Crystal record: Ag2Cd2I3Cl3 (Cm)

This crystal was modelled from AgCdCl3 (C2/m) by replacing 50% of the Cl by I in an ordered pattern.

Our DFT code relaxed the cell in PBEsol, with our DFT code's soft PAW datasets, plane waves to 420 eV, Gaussian smearing of 0.02 eV. That geometry also served for the hybrid HSE06 (our DFT code). A copy was also relaxed with the machine-learned potential PET-OMAD-S.

Computing times, on virtual CPUs of a shared AMD EPYC server
Method | k-points | One run
PBEsol (our DFT code) | 6×4×6 | 2 min on 1 CPU
r2SCAN (our DFT code) | 6×4×6 | 1.9 min on 1 CPU
HSE06 (our DFT code) | 4×2×4 | 89 s on 2 CPUs
DD-RSH-CAM (VASP) | 4×2×4 | not given
PET-OMAD-S | n/a | under 1 s on 1 CPU
One run is the wall time to compute the 10-atom cell from scratch, at fixed geometry with those k-points, plus any analysis of its bands, orbitals and charges, which differs between methods. One run of DD-RSH-CAM (VASP) leaves out the run for its permittivity.

Spin-orbit coupling is left out of the properties listed below, though the crystal holds I. The formation energy's elemental references include the I2 molecule.

data_Ag2Cd2I3Cl3
_symmetry_space_group_name_H-M 'Cm'
_symmetry_Int_Tables_number 8
_cell_length_a 17.554
_cell_length_b 4.187
_cell_length_c 8.042
_cell_angle_alpha 90
_cell_angle_beta 99.51
_cell_angle_gamma 90
loop_
_atom_site_label
_atom_site_fract_x
_atom_site_fract_y
_atom_site_fract_z
Cl1 0.1785 0 0.0633
I1 0.8369 0 0.9105
I2 0.1837 0 0.5942
Cl2 0.8279 0 0.3856
I3 0.4933 0 0.2154
Cl3 0.5139 0 0.7414
Ag1 0.0399 0 0.4211
Ag2 0.9319 0 0.6523
Cd1 0.329 0 0.1796
Cd2 0.6649 0 0.8365

Band gap (eV): PBEsol gives 0.99, HSE06 gives 2.17
Formation energy (eV/atom): PBEsol gives −0.688, PET-OMAD-S gives −0.651
Volume per atom (Å³): PBEsol gives 29.15, PET-OMAD-S gives 29.10
Bulk modulus (GPa): PBEsol gives 22, PET-OMAD-S gives 23

In PBEsol the gap is direct; the valence edge is mainly I p and Ag d. The hybrid DD-RSH-CAM in the program VASP disagrees on the band gap, giving 3.12 eV. M11-L in the program VASP has no result, as it failed a test of convergence.

At 0 K, PBEsol finds a vibration that is very soft or unstable. Its PBEsol energy of mixing from AgCdCl3 and AgCdI3 in the C2/m structure is +27 meV/atom.